Relaxed structures: SnGe4STe4

Films of SnGe4STe4 with (11-20) faces were cut to different thicknesses. Each has the bulk's composition, and bare surfaces. Indices refer to the conventional cell of the ordered crystal (R3m). The in-plane lattice was held at the bulk's, and all atoms relaxed.

The (11-20) surface of SnGe4STe4 (R3m), 4.2 Å film, relaxed in PBE (VASP):
20
Lattice="18.2585 0.0281 0 -0.9807 7.2215 0 0 0 15.096" pbc="T T F"
Te 12.278 2.953 6.407
Te 15.542 5.866 6.406
Te 8.99 0.058 6.497
Te 1.56 1.537 6.543
Ge 7.092 2.149 6.638
Sn 3.102 6.346 6.571
Ge 14.542 0.679 6.925
Ge -0.459 3.538 6.885
Ge 10.315 4.989 6.891
S 4.974 4.534 7.106
S 5.464 0.924 7.99
Ge 10.806 1.378 8.205
Ge 14.052 4.29 8.171
Ge -0.949 7.149 8.211
Sn 3.592 2.736 8.525
Ge 6.602 5.759 8.458
Te 8.5 3.668 8.599
Te 1.07 5.148 8.553
Te 16.033 2.255 8.69
Te 11.788 6.564 8.689

The (11-20) surface of SnGe4STe4 (R3m), 6.3 Å film, relaxed in PBE (VASP):
30
Lattice="18.2585 0.0281 0 -0.9807 7.2215 0 0 0 17.192" pbc="T T F"
Te 8.94 0.079 6.529
Te 1.376 1.52 6.481
Te 12.177 2.968 6.56
Te 15.442 5.887 6.562
Sn 3.344 6.466 6.561
Ge 14.711 0.582 6.711
Ge -0.221 3.51 6.729
Ge 10.435 4.856 6.707
Ge 7.089 1.856 6.753
S 4.858 4.549 6.783
Ge 18.152 0.142 8.596
S 5.563 0.747 8.596
Ge 10.608 1.475 8.596
Te 16.12 2.325 8.596
Sn 3.457 3.047 8.596
Te 8.519 3.633 8.596
Ge 13.885 4.415 8.596
Te 1.239 5.291 8.596
Ge 6.403 5.753 8.596
Te 11.822 6.595 8.596
Ge 7.089 1.856 10.439
S 4.858 4.549 10.409
Ge 14.711 0.582 10.481
Ge -0.221 3.51 10.463
Ge 10.435 4.856 10.485
Te 12.177 2.968 10.632
Te 15.442 5.887 10.63
Sn 3.344 6.466 10.631
Te 8.94 0.079 10.663
Te 1.376 1.52 10.711

The (11-20) surface of SnGe4STe4 (R3m), 8.4 Å film, relaxed in PBE (VASP):
40
Lattice="18.2585 0.0281 0 -0.9807 7.2215 0 0 0 19.288" pbc="T T F"
Te 12.275 2.966 6.348
Te 15.523 5.887 6.344
Te 8.962 0.057 6.417
Te 1.533 1.54 6.372
Sn 3.176 6.398 6.55
Ge 7.052 2.062 6.686
Ge -0.429 3.485 6.734
Ge 10.381 4.97 6.741
Ge 14.584 0.645 6.799
S 4.949 4.523 6.856
S 5.464 0.882 8.172
Ge 10.791 1.391 8.17
Ge 14.055 4.305 8.15
Ge -0.952 7.19 8.151
Ge 6.573 5.757 8.319
Sn 3.523 2.819 8.355
Te 1.031 5.119 8.449
Te 8.556 3.707 8.506
Te 16.046 2.25 8.584
Te 11.801 6.565 8.584
Te 12.291 2.954 10.704
Te 15.556 5.86 10.704
Te 9.046 0.096 10.782
Te 1.521 1.508 10.839
Sn 3.033 6.43 10.933
Ge 7.063 2.147 10.969
Ge 14.545 0.694 11.138
Ge -0.461 3.579 11.137
S 4.974 4.493 11.116
Ge 10.301 5.002 11.118
S 5.439 0.913 12.432
Ge 10.872 1.359 12.547
Ge 14.093 4.256 12.489
Ge 6.561 5.672 12.602
Ge -0.92 7.096 12.554
Sn 3.666 2.788 12.738
Te 16.013 2.277 12.944
Te 8.472 3.667 12.871
Te 1.043 5.151 12.916
Te 11.785 6.577 12.94
